Computed properties of Cu2InGaO4 (R-3m)

Cu2InGaO4 was derived from Cu2InAlO4 (R-3m; itself made from CuInO2 by substitution) by replacing Al by Ga.

Method
VASP relaxed the cell in PBEsol, with PBE PAW potentials (O, Cu, Ga_d, In_d), a 520 eV cutoff, Gaussian smearing of 0.02 eV. That geometry also served for the hybrid HSEsol (VASP) and r2SCAN (VASP). A copy was also relaxed with the machine-learned potential PET-OMat-S+D3(BJ).

Computing times, on virtual CPUs of a shared Intel Xeon server
Method | k-points | One run
PBEsol (VASP) | 9×9×9 | 3 min on 1 CPU
r2SCAN (VASP) | 9×9×9 | 8.4 min on 2 CPUs
HSEsol (VASP) | 5×5×5 | 11 min on 16 CPUs
PET-OMat-S+D3(BJ) | n/a | under 1 s on 1 CPU
One run is the wall time to compute the 8-atom cell from scratch, at fixed geometry with those k-points, plus any analysis of its bands, orbitals and charges, which differs between methods.

Structure
{"space_group": "R-3m (No. 166, hexagonal axes)", "abc_angstrom": [3.137, 3.137, 34.629], "angles": [90, 90, 120], "sites": [["O", "6c", 0, 0, 0.3001], ["O", "6c", 0, 0, 0.1942], ["Ga", "3b", 0, 0, 0.5], ["Cu", "6c", 0, 0, 0.2472], ["In", "3a", 0, 0, 0]]}

In has 6 O at 2.15 Å; Ga has 6 O at 2.05 Å.

Stability
At 0 K, PBEsol finds no imaginary vibration at the zone centre.

Properties
Property | Method and value
Band gap (eV) | PBEsol gives 0.46, HSEsol gives 1.81, r2SCAN gives 0.80
Formation energy (eV/atom) | PBEsol gives −1.248
Volume per atom (Å³) | PBEsol gives 12.30, PET-OMat-S+D3(BJ) gives 12.50
Bulk modulus (GPa) | PBEsol gives 145, PET-OMat-S+D3(BJ) gives 137
Harmonic-mean electron mass (m_e) | PBEsol gives 0.466
Shear modulus (GPa) | PBEsol gives 43, PET-OMat-S+D3(BJ) gives 37
Debye temperature from elasticity (K) | PBEsol gives 380, PET-OMat-S+D3(BJ) gives 353
Highest TO phonon at Γ (cm⁻¹) | PBEsol gives 724, PET-OMat-S+D3(BJ) gives 711

In PBEsol the gap is indirect; the valence edge is mainly Cu d.